Relaxed structures: PbSnSSe

In PbSnSSe, every Pb atom was replaced by Zn, Ge or Cd. Each began in the structure of PbSnSSe, and the atoms and the lattice relaxed within its symmetry.

GeSnSSe (P4/mmm), unstable to distortion according to a learned potential, relaxed in PBE (VASP):
{"group": "P4/mmm", "cell": {"a": 4.06, "c": 5.811}, "sites": [["Ge", "1d", 0.5, 0.5, 0.5], ["S", "1c", 0.5, 0.5, 0], ["Se", "1b", 0, 0, 0.5], ["Sn", "1a", 0, 0, 0]]}

CdSnSSe (P4/mmm), unstable to distortion according to a learned potential, relaxed in PBE (VASP):
{"group": "P4/mmm", "cell": {"a": 4.07, "c": 5.856}, "sites": [["Cd", "1d", 0.5, 0.5, 0.5], ["S", "1c", 0.5, 0.5, 0], ["Se", "1b", 0, 0, 0.5], ["Sn", "1a", 0, 0, 0]]}

CdSnSSe (P4/mmm), held on the lattice of PbSnSSe, relaxed in PBE (VASP):
{"group": "P4/mmm", "cell": {"a": 4.282, "c": 6.025}, "sites": [["Cd", "1d", 0.5, 0.5, 0.5], ["S", "1c", 0.5, 0.5, 0], ["Se", "1b", 0, 0, 0.5], ["Sn", "1a", 0, 0, 0]]}
